Relaxed structures: Se

One point defect at a time was put into strained Se: Se vacancy; Li interstitial; H interstitial. The perfect cell has 27 atoms. Its lattice was held, and the atoms relaxed.

Se (P3121), under -1% of biaxial strain in the (0001) plane, relaxed in PBE+D3(BJ) (SIESTA):
{"group": "P3_121", "cell": {"a": 4.017, "c": 5.205}, "sites": [["Se", "3a", 0, 0.7454, "2/3"]]}

A neutral Se vacancy in Se (P3121), under -1% of biaxial strain in the (0001) plane, 27-atom cell, relaxed in PBEsol (VASP):
{"group": "C2", "cell": {"a": 12.416, "b": 12.05, "c": 8.651, "beta": 92.39}, "sites": [["Se", "2a", 0, 0.3151, 0], ["Se", "2a", 0, 0.9697, 0], ["Se", "4c", 0.0138, 0.6836, 0.3665], ["Se", "4c", 0.0161, 0.3436, 0.361], ["Se", "4c", 0.0163, 0.0149, 0.3626], ["Se", "4c", 0.1321, 0.5172, 0.9676], ["Se", "4c", 0.1483, 0.8427, 0.9693], ["Se", "4c", 0.1516, 0.1821, 0.9677], ["Se", "4c", 0.1637, 0.4699, 0.3282], ["Se", "4c", 0.1679, 0.1388, 0.3288], ["Se", "4c", 0.169, 0.8074, 0.3341], ["Se", "4c", 0.1802, 0.5086, 0.711], ["Se", "4c", 0.1805, 0.1816, 0.6966], ["Se", "4c", 0.1806, 0.8486, 0.6994]]}

A neutral Se vacancy in Se (P3121), under -1% of biaxial strain in the (0001) plane, 27-atom cell, relaxed in PBE+D3(BJ) (SIESTA):
{"group": "C2", "cell": {"a": 12.521, "b": 12.05, "c": 8.689, "beta": 93.05}, "sites": [["Se", "2a", 0, 0.3129, 0], ["Se", "2a", 0, 0.97, 0], ["Se", "4c", 0.0118, 0.6821, 0.3638], ["Se", "4c", 0.0153, 0.0143, 0.3596], ["Se", "4c", 0.0155, 0.3425, 0.3587], ["Se", "4c", 0.131, 0.521, 0.9726], ["Se", "4c", 0.15, 0.8395, 0.9722], ["Se", "4c", 0.1543, 0.1775, 0.9708], ["Se", "4c", 0.1643, 0.4739, 0.3297], ["Se", "4c", 0.1679, 0.1429, 0.3288], ["Se", "4c", 0.169, 0.81, 0.3332], ["Se", "4c", 0.1779, 0.5088, 0.7112], ["Se", "4c", 0.1794, 0.1795, 0.6936], ["Se", "4c", 0.1796, 0.8478, 0.6974]]}

A neutral Li interstitial in Se (P3121), under -1% of biaxial strain in the (0001) plane, 27-atom cell, relaxed in PBEsol (VASP):
28
Lattice="-6.0249 -3.4785 5.1421 0 6.957 5.1421 -6.0249 3.4785 -5.1421" pbc="T T T"
Se -7.173 3.383 -3.524
Li -5.243 4.811 -2.579
Se -5.515 2.423 -1.638
Se -9.429 4.376 -0.095
Se -3.52 0.837 -0.011
Se -7.552 0.878 0.006
Se -5.489 4.153 0.042
Se -7.495 7.803 -0.026
Se -9.012 -0.019 1.708
Se -5.009 -0.008 1.697
Se -7.04 3.46 1.746
Se -2.997 3.478 1.684
Se -10.921 3.687 1.657
Se -8.993 6.962 1.683
Se -5.014 6.959 1.719
Se -7.52 -0.868 3.438
Se -3.498 -0.873 3.402
Se -5.512 2.594 3.449
Se -1.517 2.612 3.415
Se -7.531 6.118 3.438
Se -3.509 6.082 3.424
Se -9.402 2.813 3.465
Se -5.686 -2.686 5.078
Se -7.525 0.855 5.132
Se -5.53 4.315 5.131
Se -9.552 4.448 5.217
Se -7.029 3.47 6.815
Se -5.514 2.582 8.518

A neutral Li interstitial in Se (P3121), under -1% of biaxial strain in the (0001) plane, 27-atom cell, relaxed in PBE+D3(BJ) (SIESTA):
28
Lattice="-6.0249 -3.4785 5.2055 0 6.957 5.2055 -6.0249 3.4785 -5.2055" pbc="T T T"
Se -7.192 3.392 -3.559
Li -5.225 4.839 -2.611
Se -5.496 2.409 -1.667
Se -9.424 4.373 -0.107
Se -3.51 0.848 -0.011
Se -7.555 0.919 0.009
Se -5.459 4.206 0.039
Se -7.461 7.824 -0.028
Se -9.059 0 1.73
Se -5.064 -0.011 1.714
Se -3.021 3.47 1.709
Se -10.972 3.705 1.651
Se -9.021 6.954 1.696
Se -7.065 3.482 1.76
Se -5.062 6.917 1.752
Se -3.511 -0.936 3.431
Se -7.515 -0.892 3.475
Se -5.49 2.574 3.484
Se -1.479 2.58 3.457
Se -9.359 2.776 3.536
Se -3.485 6.031 3.468
Se -7.523 6.089 3.489
Se -5.657 -2.633 5.143
Se -7.509 0.883 5.195
Se -5.512 4.348 5.195
Se -9.558 4.452 5.291
Se -7.059 3.478 6.906
Se -5.485 2.569 8.63

A neutral H interstitial in Se (P3121), under -1% of biaxial strain in the (0001) plane, 27-atom cell, relaxed in PBEsol (VASP):
28
Lattice="-6.0249 -3.4785 5.1421 0 6.957 5.1421 -6.0249 3.4785 -5.1421" pbc="T T T"
Se -7.108 3.473 -3.404
Se -5.65 2.609 -1.67
Se -7.648 0.764 -0.025
Se -3.579 0.875 0.045
Se -5.588 4.364 0
Se -9.129 -0.312 1.64
Se -11.083 3.576 1.645
Se -5.072 -0.01 1.717
Se -7.09 3.52 1.703
Se -3.103 3.5 1.712
Se -9.095 6.933 1.681
Se -4.997 7 1.745
H -9.335 1.31 2.358
Se -9.609 2.628 3.309
Se -3.597 -0.88 3.415
Se -5.626 2.637 3.424
Se -1.559 2.666 3.397
Se -7.602 6.049 3.393
Se -7.55 -0.939 3.478
Se -3.561 6.123 3.456
Se -7.691 0.858 5.087
Se -3.566 0.888 5.086
Se -1.564 4.334 5.138
Se -5.592 -2.648 5.184
Se -5.594 4.336 5.152
Se -9.527 4.479 5.248
Se -7.048 3.477 6.896
Se -5.54 2.598 8.607

A neutral H interstitial in Se (P3121), under -1% of biaxial strain in the (0001) plane, 27-atom cell, relaxed in PBE+D3(BJ) (SIESTA):
28
Lattice="-6.0249 -3.4785 5.2055 0 6.957 5.2055 -6.0249 3.4785 -5.2055" pbc="T T T"
Se -7.141 3.474 -3.449
Se -5.635 2.577 -1.696
Se -7.593 0.821 -0.039
Se -3.575 0.907 0.043
Se -5.572 4.394 -0.005
Se -11.58 0.855 0.052
Se -11.151 3.602 1.639
Se -9.105 -0.314 1.671
Se -5.114 -0.007 1.74
Se -7.126 3.512 1.721
Se -3.131 3.513 1.738
Se -9.12 6.942 1.703
Se -5.051 6.968 1.768
H -9.387 1.274 2.391
Se -9.645 2.611 3.325
Se -1.53 2.644 3.437
Se -7.581 6.032 3.438
Se -3.583 -0.913 3.456
Se -5.613 2.605 3.464
Se -3.546 6.089 3.507
Se -7.499 -0.958 3.553
Se -3.549 0.919 5.139
Se -7.681 0.917 5.156
Se -5.583 4.362 5.219
Se -1.529 4.364 5.204
Se -9.53 4.454 5.306
Se -7.074 3.473 6.991
Se -5.503 2.569 8.722
